BiSbSeTe2 (C2)

The starting structure is that of Sb2Te3 (C2/c), with 1/2 of the Sb replaced by Bi and 1/3 of the Te replaced by Se in one ordered arrangement.

Method
The geometry is from PBEsol (VASP, 450 eV cutoff) under symmetry constraints. Single-point runs followed with the hybrid B3LYP (VASP). Values from the machine-learned potential PET-OMAD-S follow a separate relaxation.

Computing times, on virtual CPUs of a shared Intel Xeon server
Method | k-points | One run
PBEsol (VASP) | 4×4×4 | 3.2 min on 1 CPU
r2SCAN+D3(BJ) (VASP) | 4×4×4 | 3.5 min on 1 CPU
B3LYP (VASP) | 2×2×2 | 2.6 min on 4 CPUs
PET-OMAD-S | n/a | under 1 s on 1 CPU
One run is the wall time to compute the 10-atom cell from scratch, at fixed geometry with those k-points, plus any analysis of its bands, orbitals and charges, which differs between methods.

A machine-learned potential finds that this structure, once disturbed, distorts and gains at least 66 meV per atom. Spin-orbit coupling is left out of the properties listed below, though the crystal holds Bi, Sb and Te.

Structure
The crystal is monoclinic (C2). Its primitive cell in POSCAR format:
BiSbSeTe2
1.0
5.4336 -3.904 0.0414
5.4336 3.904 0.0414
-2.0949 0 7.172
Se Sb Te Bi
2 2 4 2
Direct
0.1128 0.2069 0.7094
0.7931 0.8872 0.2906
0.5363 0.8289 0.9652
0.1711 0.4637 0.0348
0.9083 0.8223 0.799
0.1777 0.0917 0.201
0.3768 0.6232 0.5
0.6147 0.3853 0
0.4768 0.1677 0.5503
0.8323 0.5232 0.4497

Properties
Property | PBEsol | B3LYP | PET-OMAD-S
Band gap (eV) | 0.00 | 0.90 | n/a
Formation energy (eV/atom) | −0.111 | n/a | −0.123
Volume per atom (Å³) | 30.50 | n/a | 30.18
Bulk modulus (GPa) | 26 | n/a | n/a

It has no band gap in PBEsol. Local-orbital optB88-vdW in the program SIESTA disagrees on the volume per atom, giving 33.64 Å³.

Stability
At 0 K, PBEsol finds no imaginary vibration at the zone centre, though PET-OMAD-S finds almost no stiffness against one strain.